Rh3Ga2Al2 (R-3m)

The starting structure is a calculated one from the Alexandria database (agm005558597).

We optimised the atoms and lattice with plane-wave r2SCAN in our DFT code, keeping the symmetry. We then ran the hybrid HISS+SOC (our DFT code) on the result. For comparison we relaxed it with PBEsol (our DFT code) and the machine-learned potential PET-OMat-S.

Computing times, on virtual CPUs of a shared AMD EPYC server
Method | k-points | One run
r2SCAN (our DFT code) | 10×10×10 | 82 s on 1 CPU
r2SCAN (GPAW) | 10×10×10 | not given
PBEsol (our DFT code) | 10×10×10 | 59 s on 1 CPU
r2SCAN+SOC (our DFT code) | 10×10×10 | 98 s on 2 CPUs
HSE06 (our DFT code) | 10×10×10 | 1.9 min on 12 CPUs
HISS+SOC (our DFT code) | 10×10×10 | 4.1 min on 16 CPUs
PET-OMat-S | n/a | under 1 s on 1 CPU
One run is the wall time to compute the 7-atom cell from scratch, at fixed geometry with those k-points, plus any analysis of its bands, orbitals and charges, which differs between methods.

HISS+SOC tends to make a metal's bands too wide and its moments too large, so a GGA is often nearer to measurement. HISS is a doubly range-separated hybrid on PBE, with exact exchange only at middle range. The density of states is a broadened average over interpolated bands, and can be 20% or more from the value at the Fermi level itself. The k-mesh alone can make changes of about 3% in the density of states, so its trend here is hardly resolved.

data_Rh3Ga2Al2
_symmetry_space_group_name_H-M 'R-3m'
_symmetry_Int_Tables_number 166
_cell_length_a 4.183
_cell_length_b 4.183
_cell_length_c 20.35
_cell_angle_alpha 90
_cell_angle_beta 90
_cell_angle_gamma 120
loop_
_atom_site_label
_atom_site_fract_x
_atom_site_fract_y
_atom_site_fract_z
Al1 0 0 0.3794
Ga1 0 0 0.1287
Rh1 0 0 0
Rh2 0 0 0.2524

Property | r2SCAN | PBEsol | HISS+SOC | PET-OMat-S
Formation energy (eV/atom) | −0.829 | −0.777 | n/a | −0.768
Volume per atom (Å³) | 14.69 | 14.57 | n/a | 15.13
Bulk modulus (GPa) | n/a | 171 | n/a | 147
Density of states at E_F (states/eV per atom) | 0.46 | 0.48 | 0.38 | n/a
Shear modulus (GPa) | n/a | 48 | n/a | 51
Debye temperature from elasticity (K) | n/a | 332 | n/a | 343
Highest phonon at Γ (cm⁻¹) | n/a | 338 | n/a | 321

It has no band gap in r2SCAN. It has none in HSE06 or HISS+SOC either.

At 0 K, PBEsol finds no imaginary vibration at the zone centre.